Monoclinic SnWMoTe6 from first principles

This crystal was derived from SnWMoS6 (Cm; itself made from WS2 by substitution) by replacing S by Te.

How was it computed?
The geometry is from r2SCAN+rVV10 (our DFT code, 500 eV cutoff) under symmetry constraints. Values from rVV10 (our DFT code) and optB88-vdW (VASP) follow a separate relaxation.

Computing times, on virtual CPUs of a shared AMD EPYC server
Method | k-points | One run
r2SCAN+rVV10 (our DFT code) | 8×4×8 | 2 min on 2 CPUs
rVV10 (our DFT code) | 8×4×8 | 2.3 min on 1 CPU
optB88-vdW (VASP) | 8×4×8 | not given
r2SCAN (VASP) | 8×4×8 | not given
mTASK (VASP) | 8×4×8 | not given
HSE06 (our DFT code) | 5×2×5 | 2.1 min on 2 CPUs
HISS (our DFT code) | 5×2×5 | 2.5 min on 2 CPUs
One run is the wall time to compute the 9-atom cell from scratch, at fixed geometry with those k-points, plus any analysis of its bands, orbitals and charges, which differs between methods.

The density of states is a broadened average over interpolated bands, and can be 20% or more from the value at the Fermi level itself.

Where are the atoms?
The crystal is monoclinic (Cm). Its primitive cell in extended XYZ format, in Å:
9
Lattice="3.618 0 0 0 -8.1481 -0.7757 -1.809 1.9623 -8.358" pbc="T T T"
Te 1.809 0.463 -2.523
Te 1.809 -2.37 -0.529
Te 1.809 -3.31 -7.566
Te 1.809 -5.85 -5.826
Te 0 -1.181 -5.11
Te 0 -4.251 -2.948
Mo 1.809 -2.243 -3.366
Sn 0 -0.04 -0.115
W 0 -3.801 -5.567

What does the calculation predict?
Method | Formation energy (eV/atom) | Volume per atom (Å³) | Density of states at E_F (states/eV per atom) | Highest phonon at Γ (cm⁻¹)
r2SCAN+rVV10 | −0.044 | 27.99 | 0.32 | 258
rVV10 | 0.016 | 29.28 | 0.38 | 238
optB88-vdW | −0.028 | 28.63 | 0.38 | n/a

It has no band gap in r2SCAN+rVV10.

What is known of its stability?
At 0 K, r2SCAN+rVV10 finds no imaginary vibration at the zone centre, though rVV10 finds almost no stiffness against one strain.